Relaxed structures: V3NbAl2N2

Biaxial strain was applied to V3NbAl2N2 in the (11-20) plane. Positive strain is tensile. The atoms and the rest of the lattice relaxed, so that the only stress is the imposed one.

V3NbAl2N2 (P3m1), -3% biaxial strain in the (11-20) plane, relaxed in r2SCAN (VASP):
{"group": "Cm", "cell": {"a": 4.847, "b": 2.954, "c": 13.077, "beta": 90.0}, "sites": [["Al", "2a", 0.3484, 0, 0.1654], ["Al", "2a", 0.4837, 0.5, 0.6468], ["N", "2a", 0.1665, 0.5, 0.4062], ["N", "2a", 0.1671, 0.5, 0.9227], ["Nb", "2a", 0.326, 0, 0.8166], ["V", "2a", 0.0021, 0, 0.3232], ["V", "2a", 0.0085, 0, 0.0087], ["V", "2a", 0.331, 0, 0.4894]]}

V3NbAl2N2 (P3m1), -3% biaxial strain in the (11-20) plane, relaxed in PBEsol (Quantum ESPRESSO):
{"group": "Cm", "cell": {"a": 4.854, "b": 2.953, "c": 12.896, "beta": 90.0}, "sites": [["Al", "2a", 0.3463, 0, 0.1648], ["Al", "2a", 0.4858, 0.5, 0.6473], ["N", "2a", 0.1663, 0.5, 0.4062], ["N", "2a", 0.1678, 0.5, 0.923], ["Nb", "2a", 0.3283, 0, 0.8189], ["V", "2a", 0.0018, 0, 0.3243], ["V", "2a", 0.006, 0, 0.0062], ["V", "2a", 0.331, 0, 0.4883]]}

V3NbAl2N2 (P3m1), -1.5% biaxial strain in the (11-20) plane, relaxed in r2SCAN (VASP):
{"group": "Cm", "cell": {"a": 4.922, "b": 2.917, "c": 13.279, "beta": 90.0}, "sites": [["Al", "2a", 0.3403, 0, 0.1653], ["Al", "2a", 0.4925, 0.5, 0.647], ["N", "2a", 0.1666, 0.5, 0.4063], ["N", "2a", 0.1669, 0.5, 0.9225], ["Nb", "2a", 0.3293, 0, 0.8171], ["V", "2a", 0.001, 0, 0.3238], ["V", "2a", 0.0047, 0, 0.0079], ["V", "2a", 0.3322, 0, 0.489]]}

V3NbAl2N2 (P3m1), -1.5% biaxial strain in the (11-20) plane, relaxed in PBEsol (Quantum ESPRESSO):
{"group": "Cm", "cell": {"a": 4.929, "b": 2.919, "c": 13.096, "beta": 90.0}, "sites": [["Al", "2a", 0.3391, 0, 0.1647], ["Al", "2a", 0.4937, 0.5, 0.6475], ["N", "2a", 0.1665, 0.5, 0.4063], ["N", "2a", 0.1672, 0.5, 0.9228], ["Nb", "2a", 0.3308, 0, 0.8195], ["V", "2a", 0.0008, 0, 0.3249], ["V", "2a", 0.003, 0, 0.0054], ["V", "2a", 0.3323, 0, 0.4879]]}

V3NbAl2N2 (P3m1), +1.5% biaxial strain in the (11-20) plane, relaxed in r2SCAN (VASP):
{"group": "Cm", "cell": {"a": 5.072, "b": 2.857, "c": 13.684, "beta": 90.0}, "sites": [["Al", "2a", 0.1718, 0.5, 0.8349], ["Al", "2a", 0.4943, 0.5, 0.3527], ["N", "2a", 0.3332, 0, 0.5935], ["N", "2a", 0.3337, 0, 0.0777], ["Nb", "2a", 0.1635, 0.5, 0.1819], ["V", "2a", 0.0007, 0, 0.675], ["V", "2a", 0.0037, 0, 0.9934], ["V", "2a", 0.1658, 0.5, 0.5118]]}

V3NbAl2N2 (P3m1), +1.5% biaxial strain in the (11-20) plane, relaxed in PBEsol (Quantum ESPRESSO):
{"group": "Cm", "cell": {"a": 5.079, "b": 2.863, "c": 13.494, "beta": 90.0}, "sites": [["Al", "2a", 0.1713, 0.5, 0.8354], ["Al", "2a", 0.4948, 0.5, 0.3521], ["N", "2a", 0.3332, 0, 0.5935], ["N", "2a", 0.3337, 0, 0.0776], ["Nb", "2a", 0.1637, 0.5, 0.1796], ["V", "2a", 0.0006, 0, 0.6737], ["V", "2a", 0.0035, 0, 0.9961], ["V", "2a", 0.1659, 0.5, 0.5131]]}

V3NbAl2N2 (P3m1), +3% biaxial strain in the (11-20) plane, relaxed in r2SCAN (VASP):
{"group": "Cm", "cell": {"a": 5.147, "b": 2.832, "c": 13.886, "beta": 90.0}, "sites": [["Al", "2a", 0.1757, 0.5, 0.835], ["Al", "2a", 0.4898, 0.5, 0.3526], ["N", "2a", 0.333, 0, 0.5935], ["N", "2a", 0.3341, 0, 0.0777], ["Nb", "2a", 0.1603, 0.5, 0.1812], ["V", "2a", 0.0011, 0, 0.6745], ["V", "2a", 0.0075, 0, 0.9942], ["V", "2a", 0.1651, 0.5, 0.5123]]}

V3NbAl2N2 (P3m1), +3% biaxial strain in the (11-20) plane, relaxed in PBEsol (Quantum ESPRESSO):
{"group": "Cm", "cell": {"a": 5.154, "b": 2.836, "c": 13.694, "beta": 90.0}, "sites": [["Al", "2a", 0.1751, 0.5, 0.8353], ["Al", "2a", 0.4904, 0.5, 0.352], ["N", "2a", 0.333, 0, 0.5934], ["N", "2a", 0.3341, 0, 0.0778], ["Nb", "2a", 0.1597, 0.5, 0.1793], ["V", "2a", 0.0009, 0, 0.6729], ["V", "2a", 0.0083, 0, 0.9966], ["V", "2a", 0.1653, 0.5, 0.5137]]}

V3NbAl2N2 (P3m1), +3% biaxial strain in the (11-20) plane, other dimensions held, relaxed in r2SCAN (VASP):
{"group": "Cm", "cell": {"a": 5.147, "b": 2.885, "c": 13.886, "beta": 90.0}, "sites": [["Al", "2a", 0.1721, 0.5, 0.8351], ["Al", "2a", 0.4938, 0.5, 0.3523], ["N", "2a", 0.3332, 0, 0.5934], ["N", "2a", 0.3336, 0, 0.0778], ["Nb", "2a", 0.1623, 0.5, 0.1804], ["V", "2a", 0.0004, 0, 0.6735], ["V", "2a", 0.0053, 0, 0.9953], ["V", "2a", 0.166, 0.5, 0.5131]]}

V3NbAl2N2 (P3m1), +3% biaxial strain in the (11-20) plane, other dimensions held, relaxed in PBEsol (Quantum ESPRESSO):
{"group": "Cm", "cell": {"a": 5.154, "b": 2.889, "c": 13.694, "beta": 90.0}, "sites": [["Al", "2a", 0.1709, 0.5, 0.8357], ["Al", "2a", 0.495, 0.5, 0.3515], ["N", "2a", 0.3331, 0, 0.5934], ["N", "2a", 0.3339, 0, 0.0777], ["Nb", "2a", 0.1637, 0.5, 0.1777], ["V", "2a", 0.0003, 0, 0.6721], ["V", "2a", 0.0038, 0, 0.9986], ["V", "2a", 0.166, 0.5, 0.5143]]}
